Relaxed structures: TiPt

In TiPt, every Ti atom was replaced by V, Nb or Ta. Each began in the structure of TiPt, and the atoms and the lattice relaxed within its symmetry.

TiPt (Pm-3m), unstable to distortion according to a learned potential, relaxed in GAM (VASP):
{"group": "Pm-3m", "cell": {"a": 3.183}, "sites": [["Pt", "1b", 0.5, 0.5, 0.5], ["Ti", "1a", 0, 0, 0]]}

TiPt (Pm-3m), unstable to distortion according to a learned potential, relaxed in WC (GPAW):
{"group": "Pm-3m", "cell": {"a": 3.146}, "sites": [["Pt", "1b", 0.5, 0.5, 0.5], ["Ti", "1a", 0, 0, 0]]}

TiPt (Pm-3m), unstable to distortion according to a learned potential, relaxed in r2SCAN+rVV10 (VASP):
{"group": "Pm-3m", "cell": {"a": 3.156}, "sites": [["Pt", "1b", 0.5, 0.5, 0.5], ["Ti", "1a", 0, 0, 0]]}

TiPt (Pm-3m), unstable to distortion according to a learned potential, relaxed in HSE12 (VASP):
{"group": "Pm-3m", "cell": {"a": 3.152}, "sites": [["Pt", "1b", 0.5, 0.5, 0.5], ["Ti", "1a", 0, 0, 0]]}

TiPt (Pm-3m), unstable to distortion according to a learned potential, relaxed in HSE06 (VASP):
{"group": "Pm-3m", "cell": {"a": 3.157}, "sites": [["Pt", "1b", 0.5, 0.5, 0.5], ["Ti", "1a", 0, 0, 0]]}

VPt (Pm-3m), spin-polarized, unstable to distortion according to a learned potential, relaxed in r2SCAN (VASP):
{"group": "Pm-3m", "cell": {"a": 3.117}, "sites": [["Pt", "1b", 0.5, 0.5, 0.5], ["V", "1a", 0, 0, 0]]}

VPt (Pm-3m), spin-polarized, unstable to distortion according to a learned potential, relaxed in PBEsol (VASP):
{"group": "Pm-3m", "cell": {"a": 3.078}, "sites": [["Pt", "1b", 0.5, 0.5, 0.5], ["V", "1a", 0, 0, 0]]}

VPt (Pm-3m), spin-polarized, unstable to distortion according to a learned potential, relaxed in GAM (VASP):
{"group": "Pm-3m", "cell": {"a": 3.147}, "sites": [["Pt", "1b", 0.5, 0.5, 0.5], ["V", "1a", 0, 0, 0]]}

VPt (Pm-3m), spin-polarized, unstable to distortion according to a learned potential, relaxed in WC (GPAW):
{"group": "Pm-3m", "cell": {"a": 3.09}, "sites": [["Pt", "1b", 0.5, 0.5, 0.5], ["V", "1a", 0, 0, 0]]}

VPt (Pm-3m), spin-polarized, unstable to distortion according to a learned potential, relaxed in r2SCAN+rVV10 (VASP):
{"group": "Pm-3m", "cell": {"a": 3.107}, "sites": [["Pt", "1b", 0.5, 0.5, 0.5], ["V", "1a", 0, 0, 0]]}

NbPt (Pm-3m), unstable to distortion according to a learned potential, relaxed in GAM (VASP):
{"group": "Pm-3m", "cell": {"a": 3.251}, "sites": [["Nb", "1a", 0, 0, 0], ["Pt", "1b", 0.5, 0.5, 0.5]]}

NbPt (Pm-3m), unstable to distortion according to a learned potential, relaxed in WC (GPAW):
{"group": "Pm-3m", "cell": {"a": 3.217}, "sites": [["Nb", "1a", 0, 0, 0], ["Pt", "1b", 0.5, 0.5, 0.5]]}

NbPt (Pm-3m), unstable to distortion according to a learned potential, relaxed in r2SCAN+rVV10 (VASP):
{"group": "Pm-3m", "cell": {"a": 3.227}, "sites": [["Nb", "1a", 0, 0, 0], ["Pt", "1b", 0.5, 0.5, 0.5]]}

NbPt (Pm-3m), unstable to distortion according to a learned potential, relaxed in HSE06 (VASP):
{"group": "Pm-3m", "cell": {"a": 3.221}, "sites": [["Nb", "1a", 0, 0, 0], ["Pt", "1b", 0.5, 0.5, 0.5]]}

TaPt (Pm-3m), unstable to distortion according to a learned potential, relaxed in GAM (VASP):
{"group": "Pm-3m", "cell": {"a": 3.243}, "sites": [["Pt", "1b", 0.5, 0.5, 0.5], ["Ta", "1a", 0, 0, 0]]}

TaPt (Pm-3m), unstable to distortion according to a learned potential, relaxed in WC (GPAW):
{"group": "Pm-3m", "cell": {"a": 3.219}, "sites": [["Pt", "1b", 0.5, 0.5, 0.5], ["Ta", "1a", 0, 0, 0]]}

TaPt (Pm-3m), unstable to distortion according to a learned potential, relaxed in r2SCAN+rVV10 (VASP):
{"group": "Pm-3m", "cell": {"a": 3.224}, "sites": [["Pt", "1b", 0.5, 0.5, 0.5], ["Ta", "1a", 0, 0, 0]]}

TaPt (Pm-3m), unstable to distortion according to a learned potential, relaxed in HSE12 (VASP):
{"group": "Pm-3m", "cell": {"a": 3.217}, "sites": [["Pt", "1b", 0.5, 0.5, 0.5], ["Ta", "1a", 0, 0, 0]]}

VPt (Pm-3m), held on the lattice of TiPt, spin-polarized, relaxed in r2SCAN (VASP):
{"group": "Pm-3m", "cell": {"a": 3.164}, "sites": [["Pt", "1b", 0.5, 0.5, 0.5], ["V", "1a", 0, 0, 0]]}

VPt (Pm-3m), held on the lattice of TiPt, spin-polarized, relaxed in PBEsol (VASP):
{"group": "Pm-3m", "cell": {"a": 3.139}, "sites": [["Pt", "1b", 0.5, 0.5, 0.5], ["V", "1a", 0, 0, 0]]}

VPt (Pm-3m), held on the lattice of TiPt, spin-polarized, relaxed in GAM (VASP):
{"group": "Pm-3m", "cell": {"a": 3.183}, "sites": [["Pt", "1b", 0.5, 0.5, 0.5], ["V", "1a", 0, 0, 0]]}

VPt (Pm-3m), held on the lattice of TiPt, spin-polarized, relaxed in WC (GPAW):
{"group": "Pm-3m", "cell": {"a": 3.146}, "sites": [["Pt", "1b", 0.5, 0.5, 0.5], ["V", "1a", 0, 0, 0]]}

VPt (Pm-3m), held on the lattice of TiPt, spin-polarized, relaxed in r2SCAN+rVV10 (VASP):
{"group": "Pm-3m", "cell": {"a": 3.156}, "sites": [["Pt", "1b", 0.5, 0.5, 0.5], ["V", "1a", 0, 0, 0]]}
